Relaxed structures: Ta2W3CN4

The amount of O in Ta2W3CN4 was varied, by putting it in place of one N atom (next to 6 W) in cells of 30 and 10 atoms. In each cell the atoms and the lattice relaxed.

O substituting for N (next to 6 W) in Ta2W3CN4 (P-6m2), 8.33% O, relaxed in r2SCAN (VASP):
{"group": "P31m", "cell": {"a": 5.054, "c": 14.616}, "sites": [["C", "1a", 0, 0, 0.0001], ["C", "2b", "1/3", "2/3", 0.0003], ["N", "1a", 0, 0, 0.2052], ["N", "1a", 0, 0, 0.3887], ["N", "1a", 0, 0, 0.7965], ["N", "2b", "1/3", "2/3", 0.2052], ["N", "2b", "1/3", "2/3", 0.3895], ["N", "2b", "1/3", "2/3", 0.6078], ["N", "2b", "1/3", "2/3", 0.7943], ["O", "1a", 0, 0, 0.6197], ["Ta", "3c", 0, 0.3332, 0.9023], ["Ta", "3c", 0, 0.3337, 0.0984], ["W", "3c", 0, 0.3273, 0.2979], ["W", "3c", 0, 0.335, 0.703], ["W", "3c", 0, 0.388, 0.4968]]}

O substituting for N (next to 6 W) in Ta2W3CN4 (P-6m2), 8.33% O, relaxed in PBEsol (VASP):
{"group": "P31m", "cell": {"a": 5.032, "c": 14.441}, "sites": [["C", "1a", 0, 0, 0], ["C", "2b", "1/3", "2/3", 0.0005], ["N", "1a", 0, 0, 0.2057], ["N", "1a", 0, 0, 0.3988], ["N", "1a", 0, 0, 0.798], ["N", "2b", "1/3", "2/3", 0.2046], ["N", "2b", "1/3", "2/3", 0.3919], ["N", "2b", "1/3", "2/3", 0.6008], ["N", "2b", "1/3", "2/3", 0.7942], ["O", "1a", 0, 0, 0.6205], ["Ta", "3c", 0, 0.3332, 0.9014], ["Ta", "3c", 0, 0.3336, 0.0996], ["W", "3c", 0, 0.328, 0.2995], ["W", "3c", 0, 0.3375, 0.7015], ["W", "3c", 0, 0.3708, 0.4957]]}

O substituting for N (next to 6 W) in Ta2W3CN4 (P-6m2), 25% O, relaxed in r2SCAN (VASP):
10
Lattice="0 -2.5062 1.447 0 2.5062 1.447 -16.5237 0 0" pbc="T T T"
Ta -14.998 0 0
W -12.064 0 0
W -9.239 0 0
W -4.285 0 0
Ta -1.351 0 0
C -16.439 -0.835 1.447
N -13.42 -0.835 1.447
N -10.644 -0.835 1.447
O -5.491 -0.835 1.447
N -2.95 -0.835 1.447

O substituting for N (next to 6 W) in Ta2W3CN4 (P-6m2), 25% O, relaxed in PBEsol (VASP):
10
Lattice="0 -2.4964 1.4413 0 2.4964 1.4413 -16.4282 0 0" pbc="T T T"
Ta -14.904 0 0
W -11.999 0 0
W -9.201 0 0
W -4.25 0 0
Ta -1.347 0 0
C -16.343 -0.832 1.441
N -13.36 -0.832 1.441
N -10.585 -0.832 1.441
O -5.455 -0.832 1.441
N -2.911 -0.832 1.441
